Tetragonal NpPt2Ge2 from first principles

This crystal was derived from NpPd2Ge2 (I4/mmm) by replacing Pd by Pt.

How was it computed?
Structure relaxed by PBEsol in our DFT code. Relaxed separately: the hybrid HSE06 (our DFT code).

Computing times, on virtual CPUs of a shared AMD EPYC server
Method | k-points | One run
PBEsol (our DFT code) | 10×10×10 | 86 s on 2 CPUs
r2SCAN (VASP) | 10×10×10 | not given
HISS (our DFT code) | 8×8×8 | 5.2 min on 16 CPUs
HSE06 (our DFT code) | 8×8×8 | 3.5 min on 16 CPUs
One run is the wall time to compute the 5-atom cell from scratch, at fixed geometry with those k-points, plus any analysis of its bands, orbitals and charges, which differs between methods.

A machine-learned potential finds that this structure, once disturbed, distorts and gains at least 43 meV per atom. In compounds of U, Np and Pu the orbital moment opposes the spin and is usually the larger, so a spin moment doesn't compare with a measured moment. Several 5f metals to which DFT gives moments, such as δ-Pu and UAl2, really have no magnetic order. Spin-orbit coupling is strong in a 5f shell, and a method leaves it out unless its name or settings say otherwise. Spin-orbit coupling splits 5f bands by about 1 eV, so the gaps, masses and densities of states of a method without it are rough. PBEsol: Without a Hubbard U, the 5f levels lie too near the Fermi level, and PBEsol's volumes for magnetic 5f compounds are typically 4 to 5% below the measured ones. HSE06: A partly filled 5f shell can settle in one of several states, which need not be the lowest, nor the same in every cell. HSE06 tends to make a metal's bands too wide and its moments too large, so a GGA is often nearer to measurement. The density of states is a broadened average over interpolated bands, and can be 20% or more from the value at the Fermi level itself. Bulk NpPt2Ge2 was computed with parallel spins. At its relaxed geometry under PBEsol, the lower of two antiparallel starts ends about 80 meV per magnetic atom lower, so the moment, gap and stability given are not the ground state's. The k-mesh alone can make changes of about 3% in the density of states, so its trend here is hardly resolved. A review of the runs doubts the density of states, spin moment per atom and formation energy from BEEF-vdW (VASP), as the run may have ended in a false, metastable or unconverged electronic or spin state.

What does the calculation predict?
Formation energy (eV/atom): PBEsol gives −0.382
Spin moment per atom (μB): PBEsol gives 0.80, HSE06 gives 0.87
Volume per atom (Å³): PBEsol gives 17.80, HSE06 gives 19.01
Density of states at E_F (states/eV per atom): PBEsol gives 1.87, HSE06 gives 0.48

It has no band gap in PBEsol, and the states at the Fermi level are mainly Np f. It has none in HISS or HSE06 either. r2SCAN in the program VASP disagrees on the formation energy, giving −0.716 eV/atom. BEEF-vdW in the program VASP disagrees on the formation energy, giving −0.520 eV/atom.

What is known of its stability?
At 0 K, PBEsol finds it unstable against strain.

Where are the atoms?
data_NpPt2Ge2
_symmetry_space_group_name_H-M 'I4/mmm'
_symmetry_Int_Tables_number 139
_cell_length_a 4.103
_cell_length_b 4.103
_cell_length_c 10.574
_cell_angle_alpha 90
_cell_angle_beta 90
_cell_angle_gamma 90
loop_
_atom_site_label
_atom_site_fract_x
_atom_site_fract_y
_atom_site_fract_z
Ge1 0 0 0.3867
Pt1 0 0.5 0.25
Np1 0 0 0